Relaxed structures: CeMo2CSi2

In CeMo2CSi2, one Si atom in 8 was replaced by Al, Ga or As. All runs used one cell of 24 atoms, in which the atoms and the lattice relaxed.

CeMo2CSi2 (P4/mmm), relaxed in BEEF-vdW (VASP):
{"group": "P4/mmm", "cell": {"a": 4.224, "c": 5.357}, "sites": [["C", "1b", 0, 0, 0.5], ["Ce", "1a", 0, 0, 0], ["Mo", "2e", 0, 0.5, 0.5], ["Si", "2h", 0.5, 0.5, 0.2196]]}

CeMo2CSi2 (P4/mmm), relaxed in r2SCAN+D3(BJ)-ATM (our DFT code):
{"group": "P4/mmm", "cell": {"a": 4.202, "c": 5.317}, "sites": [["C", "1b", 0, 0, 0.5], ["Ce", "1a", 0, 0, 0], ["Mo", "2e", 0, 0.5, 0.5], ["Si", "2h", 0.5, 0.5, 0.2203]]}

CeMo2CSi2 (P4/mmm), relaxed in HSE06 (our DFT code):
{"group": "P4/mmm", "cell": {"a": 4.178, "c": 5.294}, "sites": [["C", "1b", 0, 0, 0.5], ["Ce", "1a", 0, 0, 0], ["Mo", "2e", 0, 0.5, 0.5], ["Si", "2h", 0.5, 0.5, 0.2193]]}

CeMo2CSi2 (P4/mmm), relaxed in HSEsol (our DFT code):
{"group": "P4/mmm", "cell": {"a": 4.157, "c": 5.262}, "sites": [["C", "1b", 0, 0, 0.5], ["Ce", "1a", 0, 0, 0], ["Mo", "2e", 0, 0.5, 0.5], ["Si", "2h", 0.5, 0.5, 0.2196]]}

Al substituting for Si in CeMo2CSi2 (P4/mmm), 1 in 8, relaxed in r2SCAN (our DFT code):
{"group": "I4mm", "cell": {"a": 8.436, "c": 10.729}, "sites": [["Al", "2a", 0, 0, 0.3599], ["C", "8c", 0.2493, 0.2493, 0.5002], ["Ce", "8c", 0.2489, 0.2489, 0.7497], ["Mo", "8d", 0, 0.2501, 0.9987], ["Mo", "8d", 0, 0.2531, 0.5032], ["Si", "2a", 0, 0, 0.135], ["Si", "2a", 0, 0, 0.6378], ["Si", "2a", 0, 0, 0.8598], ["Si", "4b", 0, 0.5, 0.1396], ["Si", "4b", 0, 0.5, 0.3604]]}

Al substituting for Si in CeMo2CSi2 (P4/mmm), 1 in 8, relaxed in PBEsol (our DFT code):
{"group": "I4mm", "cell": {"a": 8.379, "c": 10.646}, "sites": [["Al", "2a", 0, 0, 0.3596], ["C", "8c", 0.2493, 0.2493, 0.5], ["Ce", "8c", 0.2486, 0.2486, 0.7496], ["Mo", "8d", 0, 0.2501, 0.9988], ["Mo", "8d", 0, 0.253, 0.5034], ["Si", "2a", 0, 0, 0.1347], ["Si", "2a", 0, 0, 0.6379], ["Si", "2a", 0, 0, 0.8599], ["Si", "4b", 0, 0.5, 0.1397], ["Si", "4b", 0, 0.5, 0.3605]]}

Al substituting for Si in CeMo2CSi2 (P4/mmm), 1 in 8, relaxed in BEEF-vdW (VASP):
{"group": "I4mm", "cell": {"a": 8.461, "c": 10.778}, "sites": [["Al", "2a", 0, 0, 0.3592], ["C", "8c", 0.2493, 0.2493, 0.5002], ["Ce", "8c", 0.2487, 0.2487, 0.7497], ["Mo", "8d", 0, 0.2501, 0.9988], ["Mo", "8d", 0, 0.253, 0.5033], ["Si", "2a", 0, 0, 0.1352], ["Si", "2a", 0, 0, 0.6385], ["Si", "2a", 0, 0, 0.8593], ["Si", "4b", 0, 0.5, 0.1402], ["Si", "4b", 0, 0.5, 0.3599]]}

Al substituting for Si in CeMo2CSi2 (P4/mmm), 1 in 8, relaxed in r2SCAN+D3(BJ)-ATM (our DFT code):
{"group": "I4mm", "cell": {"a": 8.415, "c": 10.693}, "sites": [["Al", "2a", 0, 0, 0.3599], ["C", "8c", 0.2493, 0.2493, 0.5003], ["Ce", "8c", 0.249, 0.249, 0.7497], ["Mo", "8d", 0, 0.2501, 0.9987], ["Mo", "8d", 0, 0.253, 0.5032], ["Si", "2a", 0, 0, 0.1352], ["Si", "2a", 0, 0, 0.638], ["Si", "2a", 0, 0, 0.8597], ["Si", "4b", 0, 0.5, 0.1397], ["Si", "4b", 0, 0.5, 0.3602]]}

Al substituting for Si in CeMo2CSi2 (P4/mmm), 1 in 8, relaxed in HSE06 (our DFT code):
{"group": "I4mm", "cell": {"a": 8.369, "c": 10.648}, "sites": [["Al", "2a", 0, 0, 0.3595], ["C", "8c", 0.2493, 0.2493, 0.5005], ["Ce", "8c", 0.2488, 0.2488, 0.7495], ["Mo", "8d", 0, 0.2502, 0.9986], ["Mo", "8d", 0, 0.2529, 0.5033], ["Si", "2a", 0, 0, 0.1359], ["Si", "2a", 0, 0, 0.6384], ["Si", "2a", 0, 0, 0.8592], ["Si", "4b", 0, 0.5, 0.1401], ["Si", "4b", 0, 0.5, 0.3597]]}

Al substituting for Si in CeMo2CSi2 (P4/mmm), 1 in 8, relaxed in HSEsol (our DFT code):
{"group": "I4mm", "cell": {"a": 8.327, "c": 10.582}, "sites": [["Al", "2a", 0, 0, 0.3596], ["C", "8c", 0.2493, 0.2493, 0.5004], ["Ce", "8c", 0.2488, 0.2488, 0.7495], ["Mo", "8d", 0, 0.2502, 0.9986], ["Mo", "8d", 0, 0.2529, 0.5033], ["Si", "2a", 0, 0, 0.1357], ["Si", "2a", 0, 0, 0.6383], ["Si", "2a", 0, 0, 0.8594], ["Si", "4b", 0, 0.5, 0.1399], ["Si", "4b", 0, 0.5, 0.3599]]}

Ga substituting for Si in CeMo2CSi2 (P4/mmm), 1 in 8, relaxed in r2SCAN (our DFT code):
{"group": "I4mm", "cell": {"a": 8.429, "c": 10.721}, "sites": [["C", "8c", 0.249, 0.249, 0.4996], ["Ce", "8c", 0.2492, 0.2492, 0.7501], ["Ga", "2a", 0, 0, 0.3556], ["Mo", "8d", 0, 0.2505, 0.9994], ["Mo", "8d", 0, 0.2521, 0.5032], ["Si", "2a", 0, 0, 0.1341], ["Si", "2a", 0, 0, 0.6397], ["Si", "2a", 0, 0, 0.8607], ["Si", "4b", 0, 0.5, 0.1399], ["Si", "4b", 0, 0.5, 0.3607]]}

Ga substituting for Si in CeMo2CSi2 (P4/mmm), 1 in 8, relaxed in PBEsol (our DFT code):
{"group": "I4mm", "cell": {"a": 8.372, "c": 10.635}, "sites": [["C", "8c", 0.2491, 0.2491, 0.4995], ["Ce", "8c", 0.249, 0.249, 0.75], ["Ga", "2a", 0, 0, 0.3558], ["Mo", "8d", 0, 0.2505, 0.9994], ["Mo", "8d", 0, 0.252, 0.5031], ["Si", "2a", 0, 0, 0.1343], ["Si", "2a", 0, 0, 0.6395], ["Si", "2a", 0, 0, 0.8607], ["Si", "4b", 0, 0.5, 0.1399], ["Si", "4b", 0, 0.5, 0.3608]]}

Ga substituting for Si in CeMo2CSi2 (P4/mmm), 1 in 8, relaxed in BEEF-vdW (VASP):
{"group": "I4mm", "cell": {"a": 8.456, "c": 10.777}, "sites": [["C", "8c", 0.249, 0.249, 0.4997], ["Ce", "8c", 0.2488, 0.2488, 0.75], ["Ga", "2a", 0, 0, 0.3551], ["Mo", "8d", 0, 0.2505, 0.9993], ["Mo", "8d", 0, 0.2523, 0.5034], ["Si", "2a", 0, 0, 0.1335], ["Si", "2a", 0, 0, 0.6403], ["Si", "2a", 0, 0, 0.8602], ["Si", "4b", 0, 0.5, 0.1405], ["Si", "4b", 0, 0.5, 0.3602]]}

Ga substituting for Si in CeMo2CSi2 (P4/mmm), 1 in 8, relaxed in r2SCAN+D3(BJ)-ATM (our DFT code):
{"group": "I4mm", "cell": {"a": 8.409, "c": 10.685}, "sites": [["C", "8c", 0.249, 0.249, 0.4996], ["Ce", "8c", 0.2492, 0.2492, 0.7501], ["Ga", "2a", 0, 0, 0.3555], ["Mo", "8d", 0, 0.2505, 0.9994], ["Mo", "8d", 0, 0.2521, 0.5031], ["Si", "2a", 0, 0, 0.1342], ["Si", "2a", 0, 0, 0.6398], ["Si", "2a", 0, 0, 0.8606], ["Si", "4b", 0, 0.5, 0.14], ["Si", "4b", 0, 0.5, 0.3606]]}

Ga substituting for Si in CeMo2CSi2 (P4/mmm), 1 in 8, relaxed in HSE06 (our DFT code):
{"group": "I4mm", "cell": {"a": 8.364, "c": 10.643}, "sites": [["C", "8c", 0.249, 0.249, 0.4997], ["Ce", "8c", 0.2491, 0.2491, 0.7499], ["Ga", "2a", 0, 0, 0.3553], ["Mo", "8d", 0, 0.2505, 0.9992], ["Mo", "8d", 0, 0.2521, 0.5033], ["Si", "2a", 0, 0, 0.1346], ["Si", "2a", 0, 0, 0.6399], ["Si", "2a", 0, 0, 0.86], ["Si", "4b", 0, 0.5, 0.1405], ["Si", "4b", 0, 0.5, 0.3601]]}

Ga substituting for Si in CeMo2CSi2 (P4/mmm), 1 in 8, relaxed in HSEsol (our DFT code):
{"group": "I4mm", "cell": {"a": 8.321, "c": 10.574}, "sites": [["C", "8c", 0.2491, 0.2491, 0.4996], ["Ce", "8c", 0.2492, 0.2492, 0.7499], ["Ga", "2a", 0, 0, 0.3556], ["Mo", "8d", 0, 0.2505, 0.9993], ["Mo", "8d", 0, 0.252, 0.5032], ["Si", "2a", 0, 0, 0.1349], ["Si", "2a", 0, 0, 0.6397], ["Si", "2a", 0, 0, 0.8602], ["Si", "4b", 0, 0.5, 0.1403], ["Si", "4b", 0, 0.5, 0.3603]]}

As substituting for Si in CeMo2CSi2 (P4/mmm), 1 in 8, relaxed in r2SCAN (our DFT code):
{"group": "I4mm", "cell": {"a": 8.43, "c": 10.697}, "sites": [["As", "2a", 0, 0, 0.3523], ["C", "8c", 0.2494, 0.2494, 0.4984], ["Ce", "8c", 0.2486, 0.2486, 0.7503], ["Mo", "8d", 0, 0.2506, 0.0009], ["Mo", "8d", 0, 0.251, 0.5022], ["Si", "2a", 0, 0, 0.131], ["Si", "2a", 0, 0, 0.6432], ["Si", "2a", 0, 0, 0.8617], ["Si", "4b", 0, 0.5, 0.1415], ["Si", "4b", 0, 0.5, 0.3609]]}

As substituting for Si in CeMo2CSi2 (P4/mmm), 1 in 8, relaxed in PBEsol (our DFT code):
{"group": "I4mm", "cell": {"a": 8.372, "c": 10.61}, "sites": [["As", "2a", 0, 0, 0.3537], ["C", "8c", 0.2497, 0.2497, 0.4989], ["Ce", "8c", 0.2488, 0.2488, 0.7503], ["Mo", "8d", 0, 0.2505, 0.5015], ["Mo", "8d", 0, 0.2506, 0.0007], ["Si", "2a", 0, 0, 0.1319], ["Si", "2a", 0, 0, 0.6427], ["Si", "2a", 0, 0, 0.8616], ["Si", "4b", 0, 0.5, 0.1411], ["Si", "4b", 0, 0.5, 0.3609]]}

As substituting for Si in CeMo2CSi2 (P4/mmm), 1 in 8, relaxed in BEEF-vdW (VASP):
{"group": "I4mm", "cell": {"a": 8.458, "c": 10.747}, "sites": [["As", "2a", 0, 0, 0.3527], ["C", "8c", 0.2495, 0.2495, 0.4988], ["Ce", "8c", 0.2485, 0.2485, 0.7503], ["Mo", "8d", 0, 0.2507, 0.0006], ["Mo", "8d", 0, 0.251, 0.5021], ["Si", "2a", 0, 0, 0.1312], ["Si", "2a", 0, 0, 0.6432], ["Si", "2a", 0, 0, 0.861], ["Si", "4b", 0, 0.5, 0.1419], ["Si", "4b", 0, 0.5, 0.3604]]}

As substituting for Si in CeMo2CSi2 (P4/mmm), 1 in 8, relaxed in r2SCAN+D3(BJ)-ATM (our DFT code):
{"group": "I4mm", "cell": {"a": 8.409, "c": 10.661}, "sites": [["As", "2a", 0, 0, 0.3523], ["C", "8c", 0.2494, 0.2494, 0.4984], ["Ce", "8c", 0.2486, 0.2486, 0.7503], ["Mo", "8d", 0, 0.2506, 0.0009], ["Mo", "8d", 0, 0.2509, 0.5021], ["Si", "2a", 0, 0, 0.1312], ["Si", "2a", 0, 0, 0.6433], ["Si", "2a", 0, 0, 0.8616], ["Si", "4b", 0, 0.5, 0.1416], ["Si", "4b", 0, 0.5, 0.3608]]}

As substituting for Si in CeMo2CSi2 (P4/mmm), 1 in 8, relaxed in HSE06 (our DFT code):
{"group": "I4mm", "cell": {"a": 8.369, "c": 10.596}, "sites": [["As", "2a", 0, 0, 0.3531], ["C", "8c", 0.2495, 0.2495, 0.4984], ["Ce", "8c", 0.248, 0.248, 0.7502], ["Mo", "8d", 0, 0.2505, 0.0012], ["Mo", "8d", 0, 0.2507, 0.5016], ["Si", "2a", 0, 0, 0.1323], ["Si", "2a", 0, 0, 0.6432], ["Si", "2a", 0, 0, 0.8612], ["Si", "4b", 0, 0.5, 0.1418], ["Si", "4b", 0, 0.5, 0.3605]]}

As substituting for Si in CeMo2CSi2 (P4/mmm), 1 in 8, relaxed in HSEsol (our DFT code):
{"group": "I4mm", "cell": {"a": 8.326, "c": 10.53}, "sites": [["As", "2a", 0, 0, 0.3535], ["C", "8c", 0.2496, 0.2496, 0.4985], ["Ce", "8c", 0.2482, 0.2482, 0.7502], ["Mo", "8d", 0, 0.2505, 0.0012], ["Mo", "8d", 0, 0.2505, 0.5014], ["Si", "2a", 0, 0, 0.1325], ["Si", "2a", 0, 0, 0.643], ["Si", "2a", 0, 0, 0.8614], ["Si", "4b", 0, 0.5, 0.1415], ["Si", "4b", 0, 0.5, 0.3607]]}
